Orthorhombic TaWNb2P4 from first principles

TaWNb2P4 was built from TaWMo2P4 (Amm2; itself made from MoP by substitution) by replacing Mo by Nb.

We optimised the atoms and lattice with plane-wave r2SCAN in VASP, keeping the symmetry. For comparison we relaxed it with the machine-learned potential PET-OMat-S and AM05 (VASP).

Computing times, on virtual CPUs of a shared Intel Xeon server
Method | k-points | One run
r2SCAN (VASP) | 11×6×6 | not given
r2SCAN (GPAW) | 11×6×6 | 3.6 min on 8 CPUs
AM05 (VASP) | 11×6×6 | not given
revTPSS (VASP) | 11×6×6 | not given
PET-OMat-S | n/a | under 1 s on 1 CPU
One run is the wall time to compute the 8-atom cell from scratch, at fixed geometry with those k-points, plus any analysis of its bands, orbitals and charges, which differs between methods.

The formation energy's elemental references include orthorhombic P. The density of states is a broadened average over interpolated bands, and can be 20% or more from the value at the Fermi level itself.

The crystal is orthorhombic, Amm2 (No. 38), with a = 3.302 Å, b = 6.551 Å, c = 11.471 Å. Its sites are P 4d (0, 0.253, 0.3349), 4e (1/2, 0.244, 0.0820); Nb 2b (1/2, 0, 0.7494), 2b (1/2, 0, 0.2514); Ta 2a (0, 0, 0.4992); W 2a (0, 0, 0.9995).

Property | Method and value
Formation energy (eV/atom) | r2SCAN gives −0.917, PET-OMat-S gives −0.824, AM05 gives −0.925
Volume per atom (Å³) | r2SCAN gives 15.51, PET-OMat-S gives 15.68, AM05 gives 15.13
Bulk modulus (GPa) | PET-OMat-S gives 197
Density of states at E_F (states/eV per atom) | r2SCAN gives 0.30, AM05 gives 0.32

It has no band gap in r2SCAN, and the states at the Fermi level are mainly Nb d, W d and Ta d.

At 0 K, PET-OMat-S finds no imaginary vibration in a supercell of 16 atoms.